Computed properties of Hg3PO4I (P213)

This crystal was built from Hg3PO4Cl (P213) by replacing Cl by I.

VASP relaxed the cell in PBEsol, with PBE PAW potentials (O, P, I, Hg), a 520 eV cutoff, Gaussian smearing of 0.02 eV. A copy was also relaxed with the machine-learned potential SevenNet-0+D3(BJ).

Computing times, on virtual CPUs of a shared server
Method | k-points | One run
PBEsol (VASP) | 3×3×3 | 8.5 min on 2 CPUs
revTPSS (VASP) | 3×3×3 | 3.6 min on 12 CPUs
SevenNet-0+D3(BJ) | n/a | under 1 s on 1 CPU
One run is the wall time to compute the 36-atom cell from scratch, at fixed geometry with those k-points, plus any analysis of its bands, orbitals and charges, which differs between methods.

Spin-orbit coupling is left out of the properties listed below, though the crystal holds Hg and I. The formation energy's elemental references include the I2 molecule and orthorhombic P. In PBEsol, the valence edge lies off the points of symmetry and was only roughly located, which at times puts the hole mass 10% or more off.

data_Hg3PO4I
_symmetry_space_group_name_H-M 'P213'
_symmetry_Int_Tables_number 198
_cell_length_a 8.533
_cell_length_b 8.533
_cell_length_c 8.533
_cell_angle_alpha 90
_cell_angle_beta 90
_cell_angle_gamma 90
loop_
_atom_site_label
_atom_site_fract_x
_atom_site_fract_y
_atom_site_fract_z
O1 0.0821 0.1021 0.8819
O2 0.1209 0.3791 0.6209
P1 0.0169 0.4831 0.5169
I1 0.2449 0.2449 0.2449
Hg1 0.0495 0.6114 0.141

Hg has 1 I at 2.93 and 2 O at 2.28 to 2.40 Å; P has 4 O at 1.54 to 1.58 Å.

At 0 K, SevenNet-0+D3(BJ) finds it unstable against strain.

Property | Method and value
Band gap (eV) | PBEsol gives 1.78
Formation energy (eV/atom) | PBEsol gives −1.123, SevenNet-0+D3(BJ) gives −1.157
Volume per atom (Å³) | PBEsol gives 17.26, SevenNet-0+D3(BJ) gives 17.47
Harmonic-mean hole mass (m_e) | PBEsol gives 2.09

In PBEsol the gap is direct.